Relaxed structures: CoNiAl2

Films of CoNiAl2 with (110) faces were cut to different thicknesses. Each has the bulk's composition, and bare surfaces. The in-plane lattice was held at the bulk's, and all atoms relaxed.

The (110) surface of CoNiAl2 (P4/mmm), 4.0 Å film, relaxed in PBEsol (GPAW):
8
Lattice="5.7703 0 0 0 4.0049 0 0 0 14.9976" pbc="T T F"
Al 1.416 0 6.407
Al 4.354 0 6.407
Co 0 2.002 6.575
Ni 2.885 2.002 6.608
Co 0 0 8.423
Ni 2.885 0 8.39
Al 1.416 2.002 8.59
Al 4.354 2.002 8.59

The (110) surface of CoNiAl2 (P4/mmm), 6.0 Å film, relaxed in PBEsol (GPAW):
12
Lattice="5.7703 0 0 0 4.0049 0 0 0 16.9952" pbc="T T F"
Al 1.417 0 6.394
Al 4.353 0 6.394
Co 0 2.002 6.573
Ni 2.885 2.002 6.605
Co 0 0 8.498
Ni 2.885 0 8.498
Al 1.405 2.002 8.498
Al 4.366 2.002 8.498
Co 0 2.002 10.422
Ni 2.885 2.002 10.39
Al 1.417 0 10.601
Al 4.353 0 10.601

The (110) surface of CoNiAl2 (P4/mmm), 8.0 Å film, relaxed in PBEsol (GPAW):
16
Lattice="5.7703 0 0 0 4.0049 0 0 0 18.9928" pbc="T T F"
Al 1.421 0 6.386
Al 4.35 0 6.386
Co 0 2.002 6.572
Ni 2.885 2.002 6.588
Co 0 0 8.516
Ni 2.885 0 8.515
Al 1.411 2.002 8.488
Al 4.359 2.002 8.488
Al 1.411 0 10.505
Al 4.359 0 10.505
Co 0 2.002 10.476
Ni 2.885 2.002 10.478
Co 0 0 12.421
Ni 2.885 0 12.405
Al 1.421 2.002 12.606
Al 4.35 2.002 12.606
